Crystal record: SrCuRhSb2 (P4/nmm)

The starting structure is a calculated one from the Open Quantum Materials Database.

How was it computed?
VASP relaxed the cell in r2SCAN, with PBE PAW potentials (Cu, Sr_sv, Rh_pv, Sb), a 500 eV cutoff, Gaussian smearing of 0.1 eV. A copy was also relaxed with PBEsol (VASP) and the machine-learned potential PET-OMAD-S.

Computing times, on virtual CPUs of a shared Intel Xeon server
Method | k-points | One run
r2SCAN (VASP) | 7×7×3 | not given
r2SCAN (GPAW) | 7×7×3 | 11 min on 8 CPUs
PBEsol (VASP) | 7×7×3 | not given
v2-sregTM (VASP) | 7×7×3 | not given
PET-OMAD-S | n/a | under 1 s on 1 CPU
PBEsol+DMFT (w2dynamics) | 8×8×4 | not given
One run is the wall time to compute the 10-atom cell from scratch, at fixed geometry with those k-points, plus any analysis of its bands, orbitals and charges, which differs between methods. DMFT's k-points and times are for primitive cells, which can have fewer atoms, and one run covers its bands and all the iterations of its loop.

The density of states is a broadened average over interpolated bands, and can be 20% or more from the value at the Fermi level itself.

Where are the atoms?
{"space_group": "P4/nmm (No. 129, origin choice 1)", "abc_angstrom": [4.584, 4.584, 10.676], "angles": [90, 90, 90], "sites": [["Cu", "2a", 0, 0, 0], ["Sr", "2c", 0.5, 0, 0.2422], ["Rh", "2c", 0, 0.5, 0.381], ["Sb", "2b", 0, 0, 0.5], ["Sb", "2c", 0, 0.5, 0.1338]]}

What does the calculation predict?
Property | Method and value
Formation energy (eV/atom) | r2SCAN gives −0.670, PBEsol gives −0.601, PET-OMAD-S gives −0.589
Volume per atom (Å³) | r2SCAN gives 22.43, PBEsol gives 21.85, PET-OMAD-S gives 21.79
Density of states at E_F (states/eV per atom) | r2SCAN gives 0.40, PBEsol gives 0.43
Highest phonon at Γ (cm⁻¹) | PBEsol gives 217, PET-OMAD-S gives 214

It has no band gap in r2SCAN, and the states at the Fermi level are mainly Rh d and Sb p. Dynamical mean-field theory (PBEsol+DMFT in w2dynamics; U = 4.5 eV and J = 0.67 eV on Rh d; a static U of 2 eV on Sb p) describes the paramagnet at 600 K. Such results depend on U and J, and some true Mott insulators stay metals. The paramagnet is a Fermi liquid. It has a mass enhancement of 1.0 and no large unscreened d moment.

What is known of its stability?
At 0 K, PBEsol finds no imaginary vibration at the zone centre, though PET-OMAD-S finds it unstable, with imaginary vibration at the zone centre (down to 28i cm⁻¹).